Relaxed structures: VSnSe4

In a sheet of VSnSe4, every V atom was replaced by Zr or Ta. Each began in the structure of VSnSe4, and the atoms and the in-plane lattice relaxed within its symmetry.

A sheet of TaSnSe4, relaxed in PBE (GPAW):
6
Lattice="6.8173 0 0 0 3.6796 0 0 0 16.1926" pbc="T T F"
Se 2.352 0 6.549
Se 5.48 1.84 6.53
Sn 0 0 8.096
Ta 3.409 1.84 8.096
Se 4.465 0 9.644
Se 1.337 1.84 9.662

A sheet of ZrSnSe4, held on the lattice of VSnSe4, relaxed in PBE (GPAW):
6
Lattice="6.6612 0 0 0 3.5514 0 0 0 16.0898" pbc="T T F"
Se 2.24 0 6.378
Se 5.498 1.776 6.4
Sn 0 0 8.045
Zr 3.331 1.776 8.045
Se 4.422 0 9.712
Se 1.163 1.776 9.69
